BaCaN12 (Pm)

This crystal was built from BaN6 (P21/m) by replacing 50% of the Ba by Ca in an ordered pattern.

How was it computed?
The geometry is from HSE06 (our DFT code, 420 eV cutoff) under symmetry constraints. Values from r2SCAN (our DFT code) follow a separate relaxation.

Computing times, on virtual CPUs of a shared AMD EPYC server
Method | k-points | One run
HSE06 (our DFT code) | 5×6×3 | 2.4 min on 2 CPUs
r2SCAN (our DFT code) | 5×6×3 | 78 s on 1 CPU
r2SCAN+SOC (our DFT code) | 5×6×3 | 71 s on 2 CPUs
SCAN+rVV10 (VASP) | 5×6×3 | not given
HSEsol+SOC (our DFT code) | 3×4×2 | 6.5 min on 2 CPUs
One run is the wall time to compute the 14-atom cell from scratch, at fixed geometry with those k-points, plus any analysis of its bands, orbitals and charges, which differs between methods. Semilocal runs correct the energies, forces and stresses of HSEsol+SOC (our DFT code) for a coarse k-mesh, and a single run's time leaves them out.

Where are the atoms?
Monoclinic, Pm (No. 6), with a = 5.477 Å, b = 4.075 Å, c = 9.503 Å, β = 99.9°
N 1b (0.131, 1/2, 0.926), 1a (0.866, 0, 0.109), 1b (0.335, 1/2, 0.903), 1a (0.657, 0, 0.124), 1b (0.536, 1/2, 0.883), 1a (0.451, 0, 0.136), 1b (0.795, 1/2, 0.340), 1a (0.260, 0, 0.641), 1b (0.769, 1/2, 0.458), 1a (0.252, 0, 0.518), 1b (0.737, 1/2, 0.576), 1a (0.248, 0, 0.395)
Ca 1b (0.151, 1/2, 0.213)
Ba 1a (0.811, 0, 0.778)

What is known of its stability?
At 0 K, HSE06 finds no imaginary vibration at the zone centre, though the machine-learned potential PET-OMat-S finds a vibration that is very soft or unstable.

What does the calculation predict?
Band gap (eV): HSE06 gives 5.03, r2SCAN gives 4.14
Formation energy (eV/atom): HSE06 gives −0.047, r2SCAN gives −0.184
Volume per atom (Å³): HSE06 gives 14.93, r2SCAN gives 14.60
Harmonic-mean electron mass (m_e): r2SCAN gives 1.926

In HSE06 the gap is direct. In VASP, PBEsol gives a formation energy of −0.268 eV/atom (while in our DFT code it gives −0.224 eV/atom). Local-orbital vdW-DF in the program SIESTA disagrees on the harmonic-mean electron mass, giving 2.646 m_e. The hybrid HSEsol+SOC in our DFT code disagrees on the harmonic-mean electron mass, giving 1.437 m_e.